Relaxed structures: Zr2Ti2CrN5

One point defect at a time was put into Zr2Ti2CrN5: N vacancy (next to 6 Ti); Zr vacancy (site 1 of 2); Ti-on-Zr antisite (site 2 of 2). The perfect cell has 40 atoms. Its lattice was held, and the atoms relaxed.

Zr2Ti2CrN5 (R3m), spin-polarized, relaxed in r2SCAN:
{"group": "R3m", "cell": {"a": 3.097, "c": 37.538}, "sites": [["Cr", "3a", 0, 0, 0.8038], ["N", "3a", 0, 0, 0.1069], ["N", "3a", 0, 0, 0.2942], ["N", "3a", 0, 0, 0.5003], ["N", "3a", 0, 0, 0.7012], ["N", "3a", 0, 0, 0.8971], ["Ti", "3a", 0, 0, 0.1994], ["Ti", "3a", 0, 0, 0.5959], ["Zr", "3a", 0, 0, 0.4036], ["Zr", "3a", 0, 0, 0.9977]]}

Zr2Ti2CrN5 (R3m), spin-polarized, relaxed in PBEsol:
{"group": "R3m", "cell": {"a": 3.08, "c": 36.849}, "sites": [["Cr", "3a", 0, 0, 0.1965], ["N", "3a", 0, 0, 0.1036], ["N", "3a", 0, 0, 0.2981], ["N", "3a", 0, 0, 0.5003], ["N", "3a", 0, 0, 0.7062], ["N", "3a", 0, 0, 0.8918], ["Ti", "3a", 0, 0, 0.404], ["Ti", "3a", 0, 0, 0.8025], ["Zr", "3a", 0, 0, 0.0023], ["Zr", "3a", 0, 0, 0.5948]]}

A neutral N vacancy (next to 6 Ti) in Zr2Ti2CrN5 (R3m), 40-atom cell, spin-polarized, relaxed in r2SCAN:
{"group": "R3m", "cell": {"a": 6.195, "c": 37.538}, "sites": [["Cr", "3a", 0, 0, 0.8041], ["Cr", "9b", 0.0016, 0.5008, 0.8038], ["N", "3a", 0, 0, 0.1072], ["N", "3a", 0, 0, 0.294], ["N", "3a", 0, 0, 0.5006], ["N", "3a", 0, 0, 0.7015], ["N", "9b", 0.0022, 0.5011, 0.5008], ["N", "9b", 0.1668, 0.3335, 0.0346], ["N", "9b", 0.1669, 0.3338, 0.2303], ["N", "9b", 0.1669, 0.3339, 0.4404], ["N", "9b", 0.1683, 0.3366, 0.6271], ["Ti", "3a", 0, 0, 0.1997], ["Ti", "3a", 0, 0, 0.5956], ["Ti", "9b", 0.0132, 0.5066, 0.1981], ["Ti", "9b", 0.1726, 0.3451, 0.9302], ["Zr", "3a", 0, 0, 0.4035], ["Zr", "3a", 0, 0, 0.998], ["Zr", "9b", 0.167, 0.3341, 0.7371], ["Zr", "9b", 0.1673, 0.3346, 0.3309]]}

A neutral N vacancy (next to 6 Ti) in Zr2Ti2CrN5 (R3m), 40-atom cell, spin-polarized, relaxed in PBEsol:
{"group": "R3m", "cell": {"a": 6.161, "c": 36.849}, "sites": [["Cr", "3a", 0, 0, 0.8036], ["Cr", "9b", 0.0027, 0.5013, 0.8032], ["N", "3a", 0, 0, 0.1089], ["N", "3a", 0, 0, 0.294], ["N", "3a", 0, 0, 0.4999], ["N", "3a", 0, 0, 0.702], ["N", "9b", 0.0004, 0.5002, 0.702], ["N", "9b", 0.0035, 0.5018, 0.5004], ["N", "9b", 0.1669, 0.3338, 0.4418], ["N", "9b", 0.1669, 0.3338, 0.2296], ["N", "9b", 0.1685, 0.3369, 0.6268], ["Ti", "3a", 0, 0, 0.1974], ["Ti", "3a", 0, 0, 0.5957], ["Ti", "9b", 0.0146, 0.5073, 0.1963], ["Ti", "9b", 0.1736, 0.3471, 0.93], ["Zr", "3a", 0, 0, 0.4051], ["Zr", "3a", 0, 0, 0.9978], ["Zr", "9b", 0.1669, 0.3339, 0.7387], ["Zr", "9b", 0.167, 0.334, 0.331]]}

A neutral Zr vacancy (site 1 of 2) in Zr2Ti2CrN5 (R3m), 40-atom cell, spin-polarized, relaxed in r2SCAN:
{"group": "R3m", "cell": {"a": 6.195, "c": 37.538}, "sites": [["Cr", "3a", 0, 0, 0.8032], ["Cr", "9b", 0.0016, 0.5008, 0.8035], ["N", "3a", 0, 0, 0.1062], ["N", "3a", 0, 0, 0.2947], ["N", "3a", 0, 0, 0.5003], ["N", "3a", 0, 0, 0.7003], ["N", "3a", 0, 0, 0.8976], ["N", "9b", 0.0014, 0.5007, 0.8974], ["N", "9b", 0.0082, 0.5041, 0.294], ["N", "9b", 0.167, 0.3341, 0.8335], ["N", "9b", 0.1679, 0.3359, 0.4396], ["N", "9b", 0.173, 0.346, 0.0357], ["Ti", "3a", 0, 0, 0.2001], ["Ti", "3a", 0, 0, 0.5938], ["Ti", "9b", 0.0115, 0.5057, 0.5978], ["Ti", "9b", 0.1679, 0.3358, 0.5325], ["Zr", "3a", 0, 0, 0.4058], ["Zr", "9b", 0.1671, 0.3342, 0.3309], ["Zr", "9b", 0.1685, 0.3371, 0.7352]]}

A neutral Zr vacancy (site 1 of 2) in Zr2Ti2CrN5 (R3m), 40-atom cell, spin-polarized, relaxed in PBEsol:
{"group": "R3m", "cell": {"a": 6.161, "c": 36.849}, "sites": [["Cr", "3a", 0, 0, 0.8034], ["Cr", "9b", 0.0012, 0.5006, 0.8031], ["N", "3a", 0, 0, 0.1076], ["N", "3a", 0, 0, 0.2944], ["N", "3a", 0, 0, 0.4995], ["N", "3a", 0, 0, 0.7012], ["N", "3a", 0, 0, 0.8968], ["N", "9b", 0.0007, 0.5004, 0.8967], ["N", "9b", 0.0065, 0.5033, 0.294], ["N", "9b", 0.167, 0.334, 0.833], ["N", "9b", 0.1686, 0.3373, 0.441], ["N", "9b", 0.1722, 0.3445, 0.0362], ["Ti", "3a", 0, 0, 0.1983], ["Ti", "3a", 0, 0, 0.5937], ["Ti", "9b", 0.0096, 0.5048, 0.5977], ["Ti", "9b", 0.1669, 0.3338, 0.5306], ["Zr", "3a", 0, 0, 0.4071], ["Zr", "9b", 0.0001, 0.5, 0.9977], ["Zr", "9b", 0.1684, 0.3369, 0.7368]]}

A neutral Ti-on-Zr antisite (site 2 of 2) in Zr2Ti2CrN5 (R3m), 40-atom cell, spin-polarized, relaxed in r2SCAN:
{"group": "R3m", "cell": {"a": 6.195, "c": 37.538}, "sites": [["Cr", "3a", 0, 0, 0.8035], ["Cr", "9b", 0.1679, 0.3358, 0.1364], ["N", "3a", 0, 0, 0.1067], ["N", "3a", 0, 0, 0.2945], ["N", "3a", 0, 0, 0.5001], ["N", "3a", 0, 0, 0.7016], ["N", "3a", 0, 0, 0.8972], ["N", "9b", 0.0003, 0.5001, 0.8971], ["N", "9b", 0.0021, 0.5011, 0.4999], ["N", "9b", 0.009, 0.5045, 0.1056], ["N", "9b", 0.1669, 0.3337, 0.6279], ["N", "9b", 0.1698, 0.3396, 0.0357], ["Ti", "3a", 0, 0, 0.1992], ["Ti", "3a", 0, 0, 0.4018], ["Ti", "3a", 0, 0, 0.5961], ["Ti", "9b", 0.1667, 0.3334, 0.5326], ["Ti", "9b", 0.1668, 0.3336, 0.9295], ["Zr", "3a", 0, 0, 0.9983], ["Zr", "9b", 0.0004, 0.5002, 0.4039], ["Zr", "9b", 0.0013, 0.5006, 0.9983]]}

A neutral Ti-on-Zr antisite (site 2 of 2) in Zr2Ti2CrN5 (R3m), 40-atom cell, spin-polarized, relaxed in PBEsol:
{"group": "R3m", "cell": {"a": 6.161, "c": 36.849}, "sites": [["Cr", "3a", 0, 0, 0.3036], ["Cr", "9b", 0.1679, 0.3358, 0.6364], ["N", "3a", 0, 0, 0.2023], ["N", "3a", 0, 0, 0.3965], ["N", "3a", 0, 0, 0.6081], ["N", "3a", 0, 0, 0.7942], ["N", "3a", 0, 0, 0.9996], ["N", "9b", 0.0003, 0.5002, 0.3964], ["N", "9b", 0.0018, 0.5009, 0.9991], ["N", "9b", 0.0116, 0.5058, 0.6067], ["N", "9b", 0.1669, 0.3338, 0.1276], ["N", "9b", 0.1702, 0.3405, 0.5365], ["Ti", "3a", 0, 0, 0.096], ["Ti", "3a", 0, 0, 0.6973], ["Ti", "3a", 0, 0, 0.9038], ["Ti", "9b", 0.1667, 0.3334, 0.4296], ["Ti", "9b", 0.1669, 0.3337, 0.0307], ["Zr", "3a", 0, 0, 0.4985], ["Zr", "9b", 0.0002, 0.5001, 0.9054], ["Zr", "9b", 0.0012, 0.5006, 0.4983]]}
